Computed properties of La2Pd5PtGa (Cm)

La2Pd5PtGa was derived from La2Pt6Ga (C2/m) by replacing 83.3% of the Pt by Pd in an ordered pattern.

We optimised the atoms and lattice with plane-wave r2SCAN in VASP, keeping the symmetry. For comparison we relaxed it with PBEsol (VASP) and the machine-learned potential MACE-MPA-0.

Computing times, on virtual CPUs of a shared Intel Xeon server
Method | k-points | One run
r2SCAN (VASP) | 6×6×5 | not given
r2SCAN (GPAW) | 6×6×5 | 29 min on 8 CPUs
PBEsol (VASP) | 6×6×5 | not given
rMS-RPBEl (VASP) | 6×6×5 | not given
MACE-MPA-0 | n/a | under 1 s on 1 CPU
One run is the wall time to compute the 9-atom cell from scratch, at fixed geometry with those k-points, plus any analysis of its bands, orbitals and charges, which differs between methods.

The density of states is a broadened average over interpolated bands, and can be 20% or more from the value at the Fermi level itself.

data_La2Pd5PtGa
_symmetry_space_group_name_H-M 'Cm'
_symmetry_Int_Tables_number 8
_cell_length_a 9.907
_cell_length_b 5.735
_cell_length_c 6.232
_cell_angle_alpha 90
_cell_angle_beta 104.19
_cell_angle_gamma 90
loop_
_atom_site_label
_atom_site_fract_x
_atom_site_fract_y
_atom_site_fract_z
Ga1 0.0014 0 0.0002
La1 0.3565 0 0.1683
La2 0.6395 0 0.8262
Pt1 0.1242 0 0.6961
Pd1 0.8795 0 0.3078
Pd2 0.1335 0.2576 0.3161
Pd3 0.366 0.244 0.6845

Method | Formation energy (eV/atom) | Volume per atom (Å³) | Bulk modulus (GPa) | Density of states within 0.4 eV of E_F (states/eV per atom)
r2SCAN | −0.896 | 19.07 | n/a | 0.36
PBEsol | −0.824 | 18.49 | n/a | 0.37
MACE-MPA-0 | −0.856 | 19.54 | 105 | n/a

It has no band gap in r2SCAN.

At 0 K, MACE-MPA-0 finds no imaginary vibration in a supercell of 72 atoms. Its r2SCAN energy of mixing from La2Pt6Ga and La2Pd6Ga in the C2/m structure is −9 meV/atom.